Relaxed structures: TiNb3Co8

In TiNb3Co8, every Nb atom was replaced by Mo, Ta or W. Each began in the structure of TiNb3Co8, and the atoms and the lattice relaxed within its symmetry.

TiTa3Co8 (P3m1), spin-polarized, relaxed in PBEsol (VASP):
{"group": "P3m1", "cell": {"a": 4.683, "c": 7.621}, "sites": [["Co", "1a", 0, 0, 0.0006], ["Co", "1a", 0, 0, 0.5009], ["Co", "3d", 0.1687, 0.3373, 0.7507], ["Co", "3d", 0.3364, 0.1682, 0.2496], ["Ta", "1b", "1/3", "2/3", 0.4291], ["Ta", "1c", "2/3", "1/3", 0.5673], ["Ta", "1c", "2/3", "1/3", 0.9383], ["Ti", "1b", "1/3", "2/3", 0.063]]}

TiW3Co8 (P3m1), held on the lattice of TiNb3Co8, spin-polarized, relaxed in PBEsol (VASP):
{"group": "P3m1", "cell": {"a": 4.691, "c": 7.61}, "sites": [["Co", "1a", 0, 0, 0.0024], ["Co", "1a", 0, 0, 0.4992], ["Co", "3d", 0.1682, 0.3364, 0.7513], ["Co", "3d", 0.3381, 0.169, 0.25], ["Ti", "1b", "1/3", "2/3", 0.0679], ["W", "1b", "1/3", "2/3", 0.4391], ["W", "1c", "2/3", "1/3", 0.5644], ["W", "1c", "2/3", "1/3", 0.923]]}
